Relaxed structures: Pb3Ni2O5

In Pb3Ni2O5, every O atom was replaced by S or Se. Each began in the structure of Pb3Ni2O5, and the atoms and the lattice relaxed within its symmetry.

Pb3Ni2O5 (Cmmm), spin-polarized, unstable to distortion according to a learned potential, relaxed in r2SCAN+rVV10 (VASP):
{"group": "Cmmm", "cell": {"a": 3.848, "b": 21.393, "c": 3.457}, "sites": [["Ni", "4j", 0, 0.4105, 0.5], ["O", "2c", 0, 0.5, 0.5], ["O", "4j", 0, 0.0945, 0.5], ["O", "4j", 0, 0.325, 0.5], ["Pb", "2a", 0, 0, 0], ["Pb", "4i", 0, 0.1806, 0]]}

Pb3Ni2O5 (Cmmm), spin-polarized, unstable to distortion according to a learned potential, relaxed in rev-vdW-DF2 (VASP):
{"group": "Cmmm", "cell": {"a": 3.877, "b": 21.504, "c": 3.478}, "sites": [["Ni", "4j", 0, 0.4108, 0.5], ["O", "2c", 0, 0.5, 0.5], ["O", "4j", 0, 0.0944, 0.5], ["O", "4j", 0, 0.3251, 0.5], ["Pb", "2a", 0, 0, 0], ["Pb", "4i", 0, 0.1799, 0]]}

Pb3Ni2S5 (Cmmm), unstable to distortion according to a learned potential, relaxed in rev-vdW-DF2 (VASP):
{"group": "Cmmm", "cell": {"a": 4.609, "b": 23.762, "c": 3.88}, "sites": [["Ni", "4j", 0, 0.4047, 0.5], ["Pb", "2a", 0, 0, 0], ["Pb", "4i", 0, 0.1865, 0], ["S", "2c", 0, 0.5, 0.5], ["S", "4j", 0, 0.0975, 0.5], ["S", "4j", 0, 0.3122, 0.5]]}

Pb3Ni2Se5 (Cmmm), unstable to distortion according to a learned potential, relaxed in rev-vdW-DF2 (VASP):
{"group": "Cmmm", "cell": {"a": 4.835, "b": 24.802, "c": 4.009}, "sites": [["Ni", "4j", 0, 0.403, 0.5], ["Pb", "2a", 0, 0, 0], ["Pb", "4i", 0, 0.1875, 0], ["Se", "2c", 0, 0.5, 0.5], ["Se", "4j", 0, 0.0973, 0.5], ["Se", "4j", 0, 0.3092, 0.5]]}
